Computed properties of Mg2CdHgSe4 (I-4)

Mg2CdHgSe4 was derived from MgHgSe2 (I-42d) by replacing 50% of the Hg by Cd in an ordered pattern.

HSE06: hybrid DFT (our DFT code), gave the structure
r2SCAN: meta-GGA DFT (our DFT code), relaxed for itself
HISS+SOC: hybrid DFT (our DFT code), relaxed for itself

Computing times, on virtual CPUs of a shared AMD EPYC server
Method | k-points | One run
HSE06 (our DFT code) | 6×6×6 | 1.7 min on 8 CPUs
r2SCAN (our DFT code) | 6×6×6 | 2 min on 1 CPU
r2SCAN+rVV10 (VASP) | 6×6×6 | not given
HISS+SOC (our DFT code) | 3×3×3 | 3.1 min on 8 CPUs
One run is the wall time to compute the 8-atom cell from scratch, at fixed geometry with those k-points, plus any analysis of its bands, orbitals and charges, which differs between methods. Semilocal runs correct the energies, forces and stresses of HISS+SOC (our DFT code) for a coarse k-mesh, and a single run's time leaves them out.

HISS is a doubly range-separated hybrid on PBE, with exact exchange only at middle range.

data_Mg2CdHgSe4
_symmetry_space_group_name_H-M 'I-4'
_symmetry_Int_Tables_number 82
_cell_length_a 6.044
_cell_length_b 6.044
_cell_length_c 12.145
_cell_angle_alpha 90
_cell_angle_beta 90
_cell_angle_gamma 90
loop_
_atom_site_label
_atom_site_fract_x
_atom_site_fract_y
_atom_site_fract_z
Mg1 0 0.5 0.25
Mg2 0 0 0
Se1 0.2514 0.2629 0.3744
Cd1 0.5 0 0.25
Hg1 0 0 0.5

Mg has 4 Se at 2.58 Å; Cd has 4 Se at 2.66 Å; Hg has 4 Se at 2.68 Å.

Property | Method and value
Band gap (eV) | HSE06 gives 2.04, r2SCAN gives 1.62, HISS+SOC gives 2.35
Formation energy (eV/atom) | HSE06 gives −0.973, r2SCAN gives −0.981
Volume per atom (Å³) | HSE06 gives 27.73, r2SCAN gives 27.66, HISS+SOC gives 27.27
Bulk modulus (GPa) | HISS+SOC gives 53
Harmonic-mean electron mass (m_e) | r2SCAN gives 0.161, HISS+SOC gives 0.173
Harmonic-mean hole mass (m_e) | r2SCAN gives 0.39, HISS+SOC gives 0.38

In HSE06 the gap is direct. Rev-vdW-DF2 in the program VASP disagrees on the band gap, giving 1.02 eV. All-electron PBEsol in the program FLEUR disagrees on the band gap, giving 1.03 eV.

At 0 K, HSE06 finds no imaginary vibration at the zone centre.